Relaxed structures: Hf3Ti3Ge2Si

Films of Hf3Ti3Ge2Si with (10-10) faces were cut to different thicknesses. Each has the bulk's composition, and bare surfaces. Indices refer to the conventional cell of the ordered crystal (P-62m). The in-plane lattice was held at the bulk's, and all atoms relaxed.

Hf3Ti3Ge2Si (P-62m), relaxed in r2SCAN:
{"group": "P-62m", "cell": {"a": 6.999, "c": 3.709}, "sites": [["Ge", "2d", "1/3", "2/3", 0.5], ["Hf", "3f", 0, 0.4026, 0], ["Si", "1a", 0, 0, 0], ["Ti", "3g", 0, 0.7563, 0.5]]}

Hf3Ti3Ge2Si (P-62m), relaxed in r2SCAN+SOC:
{"group": "P-62m", "cell": {"a": 6.995, "c": 3.709}, "sites": [["Ge", "2d", "1/3", "2/3", 0.5], ["Hf", "3f", 0, 0.4028, 0], ["Si", "1a", 0, 0, 0], ["Ti", "3g", 0, 0.7562, 0.5]]}

The (10-10) surface of Hf3Ti3Ge2Si (P-62m), 6.0 Å film, relaxed in r2SCAN:
9
Lattice="6.9996 0 0 0 3.7076 0 0 0 17.8576" pbc="T T F"
Hf 5.018 0 6.702
Ge 0.018 1.854 6.924
Ti 2.621 1.854 7.412
Hf 0.649 0 8.929
Si 3.409 0 8.929
Ti 5.127 1.854 8.929
Ti 2.621 1.854 10.446
Ge 0.018 1.854 10.933
Hf 5.018 0 11.156

The (10-10) surface of Hf3Ti3Ge2Si (P-62m), 6.0 Å film, relaxed in PBEsol:
9
Lattice="6.9638 0 0 0 3.6666 0 0 0 17.8576" pbc="T T F"
Hf 4.96 0 6.711
Ge 0.019 1.833 6.933
Ti 2.607 1.833 7.414
Hf 0.672 0 8.929
Si 3.406 0 8.929
Ti 5.122 1.833 8.929
Ti 2.607 1.833 10.444
Ge 0.019 1.833 10.924
Hf 4.96 0 11.146

The (10-10) surface of Hf3Ti3Ge2Si (P-62m), 6.0 Å film, relaxed in r2SCAN+SOC:
9
Lattice="6.995 0 0 0 3.7085 0 0 0 17.8576" pbc="T T F"
Hf 5.018 0 6.706
Ge 0.019 1.854 6.925
Ti 2.62 1.854 7.412
Hf 0.644 0 8.929
Si 3.402 0 8.929
Ti 5.122 1.854 8.929
Ti 2.62 1.854 10.446
Ge 0.019 1.854 10.933
Hf 5.018 0 11.152

The (10-10) surface of Hf3Ti3Ge2Si (P-62m), 12.1 Å film, relaxed in r2SCAN:
18
Lattice="6.9996 0 0 0 3.7076 0 0 0 23.8883" pbc="T T F"
Hf 5.046 0 6.689
Ge 0.037 1.854 6.933
Ti 2.64 1.854 7.394
Hf 0.662 0 8.906
Si 3.448 0 8.887
Ti 5.171 1.854 8.926
Ti 2.631 1.854 10.402
Ge 6.98 1.854 10.941
Hf 4.883 0 11.356
Hf 1.383 0 12.533
Ge 3.48 1.854 12.948
Ti 6.131 1.854 13.487
Hf 4.162 0 14.982
Si 6.948 0 15.001
Ti 1.671 1.854 14.963
Ti 6.14 1.854 16.494
Ge 3.537 1.854 16.956
Hf 1.546 0 17.2

The (10-10) surface of Hf3Ti3Ge2Si (P-62m), 12.1 Å film, relaxed in PBEsol:
18
Lattice="6.9638 0 0 0 3.6666 0 0 0 23.8883" pbc="T T F"
Hf 4.984 0 6.712
Ge 0.034 1.833 6.947
Ti 2.62 1.833 7.415
Hf 0.671 0 8.916
Si 3.439 0 8.915
Ti 5.162 1.833 8.936
Ti 2.615 1.833 10.424
Ge 6.948 1.833 10.94
Hf 4.864 0 11.364
Hf 1.382 0 12.524
Ge 3.467 1.833 12.948
Ti 6.097 1.833 13.464
Hf 4.153 0 14.972
Si 6.921 0 14.973
Ti 1.68 1.833 14.953
Ti 6.102 1.833 16.474
Ge 3.516 1.833 16.942
Hf 1.502 0 17.176

The (10-10) surface of Hf3Ti3Ge2Si (P-62m), 12.1 Å film, relaxed in r2SCAN+SOC:
18
Lattice="6.995 0 0 0 3.7085 0 0 0 23.8883" pbc="T T F"
Hf 5.047 0 6.692
Ge 0.038 1.854 6.935
Ti 2.641 1.854 7.394
Hf 0.66 0 8.909
Si 3.444 0 8.889
Ti 5.166 1.854 8.928
Ti 2.628 1.854 10.402
Ge 6.974 1.854 10.942
Hf 4.879 0 11.357
Hf 1.381 0 12.532
Ge 3.477 1.854 12.947
Ti 6.125 1.854 13.487
Hf 4.157 0 14.98
Si 6.942 0 15
Ti 1.669 1.854 14.96
Ti 6.139 1.854 16.495
Ge 3.536 1.854 16.953
Hf 1.55 0 17.196

The (10-10) surface of Hf3Ti3Ge2Si (P-62m), 18.1 Å film, relaxed in r2SCAN:
27
Lattice="6.9996 0 0 0 3.7076 0 0 0 29.919" pbc="T T F"
Hf 5.05 0 6.672
Ge 0.043 1.854 6.916
Ti 2.644 1.854 7.381
Hf 0.664 0 8.891
Si 3.452 0 8.874
Ti 5.176 1.854 8.907
Ti 2.636 1.854 10.387
Ge 6.984 1.854 10.93
Hf 4.889 0 11.337
Hf 1.399 0 12.515
Ge 3.491 1.854 12.944
Ti 6.135 1.854 13.48
Hf 4.176 0 14.96
Si 6.994 0 14.96
Ti 1.7 1.854 14.96
Ti 6.135 1.854 16.439
Ge 3.491 1.854 16.975
Hf 1.399 0 17.404
Hf 4.889 0 18.582
Ge 6.984 1.854 18.989
Ti 2.636 1.854 19.532
Hf 0.664 0 21.028
Si 3.452 0 21.045
Ti 5.176 1.854 21.012
Ti 2.644 1.854 22.538
Ge 0.043 1.854 23.003
Hf 5.05 0 23.247

The (10-10) surface of Hf3Ti3Ge2Si (P-62m), 18.1 Å film, relaxed in PBEsol:
27
Lattice="6.9638 0 0 0 3.6666 0 0 0 29.919" pbc="T T F"
Hf 4.987 0 6.713
Ge 0.039 1.833 6.948
Ti 2.625 1.833 7.418
Hf 0.672 0 8.919
Si 3.441 0 8.919
Ti 5.165 1.833 8.935
Ti 2.617 1.833 10.423
Ge 6.951 1.833 10.948
Hf 4.868 0 11.36
Hf 1.395 0 12.527
Ge 3.476 1.833 12.954
Ti 6.1 1.833 13.476
Hf 4.154 0 14.96
Si 6.961 0 14.96
Ti 1.705 1.833 14.96
Ti 6.1 1.833 16.443
Ge 3.476 1.833 16.965
Hf 1.395 0 17.392
Hf 4.868 0 18.559
Ge 6.951 1.833 18.971
Ti 2.617 1.833 19.496
Hf 0.672 0 21
Si 3.441 0 21
Ti 5.165 1.833 20.984
Ti 2.625 1.833 22.501
Ge 0.039 1.833 22.971
Hf 4.987 0 23.206

The (10-10) surface of Hf3Ti3Ge2Si (P-62m), 18.1 Å film, relaxed in r2SCAN+SOC:
27
Lattice="6.995 0 0 0 3.7085 0 0 0 29.919" pbc="T T F"
Hf 5.052 0 6.679
Ge 0.043 1.854 6.922
Ti 2.645 1.854 7.384
Hf 0.662 0 8.897
Si 3.448 0 8.878
Ti 5.172 1.854 8.913
Ti 2.633 1.854 10.39
Ge 6.978 1.854 10.934
Hf 4.885 0 11.34
Hf 1.398 0 12.516
Ge 3.488 1.854 12.945
Ti 6.13 1.854 13.482
Hf 4.172 0 14.96
Si 6.989 0 14.96
Ti 1.698 1.854 14.96
Ti 6.13 1.854 16.437
Ge 3.488 1.854 16.974
Hf 1.398 0 17.403
Hf 4.885 0 18.579
Ge 6.978 1.854 18.985
Ti 2.633 1.854 19.529
Hf 0.662 0 21.022
Si 3.448 0 21.041
Ti 5.172 1.854 21.006
Ti 2.645 1.854 22.535
Ge 0.043 1.854 22.997
Hf 5.052 0 23.24
